Relaxed structures: Ga6AlN2P5

In Ga6AlN2P5, one Ga atom in 12 (site 3 of 6) was replaced by Mg, Ge or Sn. All runs used one cell of 28 atoms, in which the atoms and the lattice relaxed.

Ga6AlN2P5 (Cm), relaxed in r2SCAN+SOC:
{"group": "Cm", "cell": {"a": 12.095, "b": 3.685, "c": 10.923, "beta": 95.06}, "sites": [["Al", "2a", 0.1526, 0, 0.6057], ["Ga", "2a", 0.0136, 0, 0.9663], ["Ga", "2a", 0.0785, 0.5, 0.2837], ["Ga", "2a", 0.1945, 0.5, 0.8379], ["Ga", "2a", 0.2968, 0, 0.1297], ["Ga", "2a", 0.3603, 0.5, 0.4393], ["Ga", "2a", 0.4084, 0, 0.7437], ["N", "2a", 0.0368, 0.5, 0.8811], ["N", "2a", 0.2393, 0, 0.758], ["P", "2a", 0.1116, 0, 0.1632], ["P", "2a", 0.1765, 0.5, 0.4791], ["P", "2a", 0.3269, 0.5, 0.0089], ["P", "2a", 0.3952, 0, 0.3213], ["P", "2a", 0.4594, 0.5, 0.6321]]}

Ga6AlN2P5 (started in Cm), relaxed in HSE06:
28
Lattice="-6.0518 1.8417 -0.0351 0.0005 7.3686 0.0009 1.0368 3.683 -10.8988" pbc="T T T"
P -1.067 7.367 -10.822
P -1.067 11.052 -10.821
Ga -1.556 5.525 -9.502
Ga -1.556 9.209 -9.502
P -3.834 5.525 -9.151
P -3.834 9.209 -9.151
Ga -4.357 7.367 -7.834
Ga -4.357 11.051 -7.834
P -0.565 5.526 -7.404
P -0.565 9.21 -7.403
Ga -1.109 3.684 -6.115
Ga -1.109 7.368 -6.115
P -3.377 3.684 -5.693
P -3.377 7.368 -5.693
Al -3.795 5.526 -4.317
Al -3.795 9.21 -4.317
P -0.108 3.684 -4.008
P -0.107 7.368 -4.007
Ga -0.848 1.841 -2.792
Ga -0.847 5.526 -2.792
N -2.907 5.526 -2.654
N -2.906 9.21 -2.654
Ga -3.534 3.684 -1.796
Ga -3.534 7.368 -1.795
N -5.482 3.683 -1.33
N -5.482 7.368 -1.33
Ga -5.85 5.525 -0.408
Ga -5.849 9.21 -0.407

Mg substituting for Ga (site 3 of 6) in Ga6AlN2P5 (Cm), 1 in 12, relaxed in r2SCAN:
28
Lattice="-6.0576 1.8168 -0.0165 0.0015 7.2721 0.0034 1.0715 3.6313 -11.1136" pbc="T T T"
P -1.027 7.266 -10.998
P -1.011 10.908 -11.043
Ga -1.534 5.433 -9.663
Ga -1.529 9.105 -9.679
P -3.814 5.404 -9.436
P -3.799 9.122 -9.416
Ga -4.359 10.902 -7.985
Mg -4.278 7.256 -7.883
P -0.563 9.083 -7.556
P -0.614 5.461 -7.54
Ga -1.127 3.641 -6.232
Ga -1.12 7.264 -6.193
P -3.391 3.624 -5.813
P -3.346 7.285 -5.638
Al -3.778 5.436 -4.339
Al -3.775 9.108 -4.311
P -0.102 3.623 -4.129
P -0.085 7.284 -4.096
Ga -0.827 5.445 -2.882
Ga -0.83 1.825 -2.847
N -2.884 1.85 -2.655
N -2.887 5.422 -2.675
Ga -3.509 3.641 -1.773
Ga -3.516 7.263 -1.809
N -5.48 3.642 -1.362
N -5.484 7.26 -1.404
Ga -5.857 5.468 -0.429
Ga -5.85 9.068 -0.449

Mg substituting for Ga (site 3 of 6) in Ga6AlN2P5 (Cm), 1 in 12, relaxed in PBEsol:
28
Lattice="-6.0395 1.81 -0.0169 0.0017 7.246 0.0046 1.0672 3.6164 -11.1149" pbc="T T T"
P -1.027 7.238 -10.998
P -1.012 10.868 -11.05
Ga -1.528 5.409 -9.661
Ga -1.525 9.073 -9.678
P -3.808 5.383 -9.449
P -3.795 9.082 -9.424
Ga -4.347 10.859 -7.995
Mg -4.244 7.222 -7.88
P -0.564 9.05 -7.557
P -0.6 5.442 -7.544
Ga -1.123 3.63 -6.231
Ga -1.112 7.237 -6.19
P -3.388 3.61 -5.824
P -3.337 7.259 -5.629
Al -3.765 5.409 -4.333
Al -3.76 9.083 -4.301
P -0.102 3.608 -4.129
P -0.083 7.259 -4.093
Ga -0.832 5.424 -2.878
Ga -0.835 1.818 -2.839
N -2.876 5.4 -2.663
N -2.873 1.844 -2.641
Ga -3.501 3.628 -1.769
Ga -3.509 7.236 -1.814
N -5.467 3.629 -1.365
N -5.472 7.233 -1.41
Ga -5.834 9.033 -0.459
Ga -5.841 5.448 -0.437

Mg substituting for Ga (site 3 of 6) in Ga6AlN2P5 (Cm), 1 in 12, relaxed in HSE06:
28
Lattice="-6.0459 1.8218 -0.0195 0.0042 7.3012 0.0031 1.0656 3.6467 -11.1141" pbc="T T T"
P -1.032 7.298 -11.006
P -1.015 10.952 -11.049
Ga -1.524 5.458 -9.673
Ga -1.524 9.142 -9.685
P -3.814 5.428 -9.433
P -3.8 9.153 -9.417
Ga -4.343 10.943 -7.983
Mg -4.265 7.286 -7.882
P -0.566 9.12 -7.556
P -0.623 5.482 -7.537
Ga -1.115 3.653 -6.232
Ga -1.112 7.297 -6.199
P -3.387 3.638 -5.805
P -3.35 7.31 -5.63
Al -3.764 5.455 -4.342
Al -3.76 9.144 -4.316
P -0.101 3.636 -4.122
P -0.088 7.311 -4.095
Ga -0.827 5.466 -2.879
Ga -0.832 1.831 -2.843
N -2.884 1.855 -2.656
N -2.883 5.443 -2.674
Ga -3.507 3.653 -1.785
Ga -3.511 7.29 -1.823
N -5.47 3.654 -1.364
N -5.472 7.289 -1.405
Ga -5.831 9.101 -0.458
Ga -5.842 5.488 -0.439

Ge substituting for Ga (site 3 of 6) in Ga6AlN2P5 (Cm), 1 in 12, relaxed in r2SCAN:
28
Lattice="-6.0158 1.8505 -0.0337 -0.0004 7.4006 -0.0009 1.0337 3.7016 -10.9351" pbc="T T T"
P -1.079 7.405 -10.846
P -1.094 11.1 -10.84
Ga -1.536 5.559 -9.55
Ga -1.549 9.245 -9.535
P -3.827 5.54 -9.169
P -3.84 9.265 -9.18
Ge -4.303 7.404 -7.857
Ga -4.334 11.101 -7.82
P -0.547 5.547 -7.433
P -0.574 9.254 -7.431
Ga -1.071 3.689 -6.12
Ga -1.063 7.412 -6.136
P -3.337 3.708 -5.707
P -3.34 7.394 -5.701
Al -3.768 5.54 -4.311
Al -3.766 9.263 -4.323
P -0.1 3.702 -4.017
P -0.106 7.399 -4.027
Ga -0.838 1.849 -2.812
Ga -0.838 5.552 -2.807
N -2.873 5.55 -2.663
N -2.876 9.252 -2.67
Ga -3.512 3.699 -1.814
Ga -3.515 7.403 -1.821
N -5.468 3.697 -1.331
N -5.467 7.405 -1.328
Ga -5.83 5.545 -0.451
Ga -5.835 9.258 -0.442

Ge substituting for Ga (site 3 of 6) in Ga6AlN2P5 (Cm), 1 in 12, relaxed in PBEsol:
28
Lattice="-6.0012 1.8467 -0.0349 -0.0003 7.3855 -0.0011 1.029 3.6943 -10.9164" pbc="T T T"
P -1.078 7.39 -10.837
P -1.093 11.077 -10.828
Ga -1.527 5.549 -9.536
Ga -1.542 9.226 -9.523
P -3.818 5.527 -9.162
P -3.832 9.248 -9.174
Ge -4.294 7.39 -7.85
Ga -4.321 11.078 -7.81
P -0.552 5.534 -7.418
P -0.574 9.237 -7.419
Ga -1.064 3.681 -6.104
Ga -1.058 7.397 -6.123
P -3.331 3.701 -5.699
P -3.335 7.378 -5.698
Al -3.759 5.529 -4.302
Al -3.756 9.243 -4.316
P -0.101 3.696 -4
P -0.108 7.383 -4.013
Ga -0.843 1.845 -2.8
Ga -0.844 5.542 -2.791
N -2.871 9.232 -2.655
N -2.868 5.54 -2.647
Ga -3.508 3.69 -1.819
Ga -3.511 7.389 -1.825
N -5.456 3.688 -1.33
N -5.455 7.391 -1.324
Ga -5.813 5.533 -0.459
Ga -5.819 9.24 -0.448

Ge substituting for Ga (site 3 of 6) in Ga6AlN2P5 (Cm), 1 in 12, relaxed in HSE06:
28
Lattice="-6.0155 1.8532 -0.037 -0.0057 7.3941 -0.0083 1.0283 3.7086 -10.9782" pbc="T T T"
P -1.082 7.407 -10.894
P -1.11 11.107 -10.91
Ga -1.532 5.564 -9.586
Ga -1.557 9.253 -9.588
P -3.832 5.553 -9.214
P -3.852 9.265 -9.234
Ge -4.294 7.412 -7.892
Ga -4.342 11.105 -7.86
P -0.543 5.547 -7.463
P -0.588 9.251 -7.474
Ga -1.079 7.413 -6.162
Ga -1.071 3.69 -6.142
P -3.343 3.71 -5.726
P -3.356 7.389 -5.709
Al -3.766 5.543 -4.321
Al -3.772 9.254 -4.337
P -0.099 3.697 -4.036
P -0.115 7.398 -4.046
Ga -0.842 1.855 -2.816
Ga -0.847 5.545 -2.823
N -2.88 1.873 -2.674
N -2.88 5.529 -2.67
Ga -3.533 7.405 -1.86
Ga -3.509 3.699 -1.819
N -5.475 7.41 -1.354
N -5.465 3.699 -1.343
Ga -5.825 5.549 -0.466
Ga -5.841 9.258 -0.46

Sn substituting for Ga (site 3 of 6) in Ga6AlN2P5 (Cm), 1 in 12, relaxed in r2SCAN:
28
Lattice="-6.043 1.8626 -0.0345 0.0004 7.4517 0.0006 1.037 3.725 -11.0131" pbc="T T T"
P -1.077 7.455 -10.905
P -1.068 11.172 -10.944
Ga -1.548 5.575 -9.647
Ga -1.526 9.326 -9.618
P -3.842 5.485 -9.33
P -3.824 9.417 -9.323
Sn -4.309 7.452 -7.897
Ga -4.363 11.175 -7.882
P -0.692 5.587 -7.46
P -0.587 9.316 -7.483
Ga -1.113 3.696 -6.156
Ga -1.067 7.48 -6.144
P -3.381 3.72 -5.74
P -3.317 7.457 -5.591
Al -3.784 5.548 -4.309
Al -3.787 9.355 -4.294
P -0.105 3.72 -4.061
P -0.101 7.457 -4.032
Ga -0.84 1.873 -2.829
Ga -0.837 5.579 -2.848
N -2.878 1.889 -2.656
N -2.877 5.563 -2.667
Ga -3.514 3.731 -1.803
Ga -3.522 7.445 -1.837
N -5.483 3.734 -1.353
N -5.487 7.443 -1.379
Ga -5.858 5.593 -0.489
Ga -5.854 9.31 -0.507

Sn substituting for Ga (site 3 of 6) in Ga6AlN2P5 (Cm), 1 in 12, relaxed in PBEsol:
28
Lattice="-6.0268 1.8584 -0.0359 0.0005 7.4351 0.0005 1.0317 3.7169 -10.9914" pbc="T T T"
P -1.075 7.439 -10.891
P -1.068 11.146 -10.929
Ga -1.539 5.563 -9.63
Ga -1.518 9.305 -9.602
P -3.833 5.47 -9.321
P -3.815 9.399 -9.314
Sn -4.299 7.436 -7.887
Ga -4.349 11.15 -7.87
P -0.587 9.296 -7.469
P -0.698 5.573 -7.444
Ga -1.107 3.686 -6.139
Ga -1.059 7.465 -6.131
P -3.377 3.711 -5.732
P -3.31 7.44 -5.583
Al -3.774 5.534 -4.299
Al -3.778 9.336 -4.284
P -0.106 3.712 -4.045
P -0.104 7.44 -4.018
Ga -0.845 1.868 -2.815
Ga -0.843 5.567 -2.835
N -2.871 5.553 -2.65
N -2.871 1.882 -2.639
Ga -3.508 3.722 -1.805
Ga -3.515 7.429 -1.842
N -5.47 3.725 -1.351
N -5.474 7.427 -1.377
Ga -5.839 5.58 -0.497
Ga -5.836 9.289 -0.515

Sn substituting for Ga (site 3 of 6) in Ga6AlN2P5 (Cm), 1 in 12, relaxed in r2SCAN+SOC:
28
Lattice="-6.0427 1.8625 -0.0346 0.0004 7.4512 0.0006 1.0369 3.7247 -11.0121" pbc="T T T"
P -1.077 7.455 -10.904
P -1.068 11.171 -10.943
Ga -1.548 5.574 -9.646
Ga -1.526 9.325 -9.617
P -3.842 5.485 -9.329
P -3.824 9.416 -9.322
Sn -4.309 7.452 -7.896
Ga -4.363 11.174 -7.882
P -0.692 5.587 -7.46
P -0.587 9.315 -7.482
Ga -1.113 3.695 -6.155
Ga -1.067 7.48 -6.144
P -3.381 3.719 -5.74
P -3.317 7.457 -5.591
Al -3.784 5.548 -4.309
Al -3.787 9.354 -4.294
P -0.105 3.72 -4.061
P -0.101 7.456 -4.032
Ga -0.84 1.873 -2.829
Ga -0.837 5.578 -2.848
N -2.878 1.889 -2.656
N -2.877 5.562 -2.667
Ga -3.514 3.731 -1.803
Ga -3.522 7.444 -1.837
N -5.483 3.734 -1.352
N -5.487 7.442 -1.378
Ga -5.858 5.592 -0.489
Ga -5.853 9.309 -0.507

Sn substituting for Ga (site 3 of 6) in Ga6AlN2P5 (Cm), 1 in 12, relaxed in HSE06:
28
Lattice="-6.0417 1.8632 -0.035 -0.0019 7.4465 -0.0012 1.0358 3.7248 -11.0444" pbc="T T T"
P -1.076 11.17 -10.989
P -1.076 7.451 -10.939
Ga -1.543 5.573 -9.673
Ga -1.529 9.325 -9.652
P -3.844 5.492 -9.358
P -3.83 9.407 -9.353
Sn -4.297 7.451 -7.917
Ga -4.364 11.171 -7.906
P -0.682 5.585 -7.483
P -0.594 9.311 -7.51
Ga -1.111 3.695 -6.171
Ga -1.072 7.478 -6.162
P -3.383 3.719 -5.751
P -3.324 7.452 -5.596
Al -3.781 5.547 -4.315
Al -3.787 9.347 -4.3
P -0.102 3.716 -4.073
P -0.104 7.454 -4.044
Ga -0.843 5.573 -2.856
Ga -0.843 1.874 -2.83
N -2.879 1.899 -2.659
N -2.88 5.55 -2.672
Ga -3.534 7.442 -1.86
Ga -3.513 3.73 -1.807
N -5.481 3.732 -1.359
N -5.491 7.442 -1.392
Ga -5.851 5.591 -0.496
Ga -5.855 9.306 -0.516
